Orthorhombic Hf3NiGe2 from first principles

The starting structure is a calculated one from the Alexandria database (agm005732735).

Structure relaxed by r2SCAN in our DFT code. Also run on that structure: the hybrid HSE06 (our DFT code). Relaxed separately: PBEsol (our DFT code) and the machine-learned potential MACE-MPA-0.

Computing times, on virtual CPUs of a shared AMD EPYC server
Method | k-points | One run
r2SCAN (our DFT code) | 3×8×3 | 85 s on 4 CPUs
r2SCAN (GPAW) | 3×8×3 | not given
PBEsol (our DFT code) | 3×8×3 | 80 s on 2 CPUs
MVS (VASP) | 3×8×3 | not given
r2SCAN+rVV10 (our DFT code) | 3×8×3 | 81 s on 2 CPUs
HSE06 (our DFT code) | 3×8×3 | 90 s on 16 CPUs
HISS (our DFT code) | 3×8×3 | 2.1 min on 16 CPUs
MACE-MPA-0 | n/a | under 1 s on 1 CPU
PBEsol+DMFT (w2dynamics) | 10×4×4 | not given
One run is the wall time to compute the 24-atom cell from scratch, at fixed geometry with those k-points, plus any analysis of its bands, orbitals and charges, which differs between methods. DMFT's k-points and times are for primitive cells, which can have fewer atoms, and one run covers its bands and all the iterations of its loop.

The properties listed below are for a state with no moment on Ni. HSE06 tends to make a metal's bands too wide and its moments too large, so a GGA is often nearer to measurement. The density of states is a broadened average over interpolated bands, and can be 20% or more from the value at the Fermi level itself.

Orthorhombic, Pnma (No. 62), with a = 10.631 Å, b = 3.860 Å, c = 10.315 Å
Ni 4c (0.1391, 1/4, 0.3601)
Ge 4c (0.1918, 3/4, 0.0116), 4c (0.0202, 3/4, 0.3149)
Hf 4c (0.0442, 1/4, 0.1214), 4c (0.2073, 1/4, 0.8098), 4c (0.3778, 1/4, 0.0667)

Formation energy (eV/atom): r2SCAN gives −0.703, PBEsol gives −0.714, MACE-MPA-0 gives −0.673
Volume per atom (Å³): r2SCAN gives 17.64, PBEsol gives 17.30, MACE-MPA-0 gives 17.73
Bulk modulus (GPa): PBEsol gives 148, MACE-MPA-0 gives 127
Density of states within 0.4 eV of E_F (states/eV per atom): r2SCAN gives 0.53, HSE06 gives 0.40, PBEsol gives 0.59
Shear modulus (GPa): PBEsol gives 77, MACE-MPA-0 gives 65
Debye temperature from elasticity (K): PBEsol gives 328, MACE-MPA-0 gives 301
Highest phonon at Γ (cm⁻¹): PBEsol gives 298, MACE-MPA-0 gives 265

It has no band gap in r2SCAN. It has none in HSE06 or HISS either. Dynamical mean-field theory (PBEsol+DMFT in w2dynamics; U = 8.5 eV and J = 0.93 eV on Ni d) describes the paramagnet at 600 K. Such results depend on U and J. The paramagnet is a Fermi liquid. It has a mass enhancement of 1.1 and no large unscreened d moment.

At 0 K, PBEsol finds no imaginary vibration at the zone centre.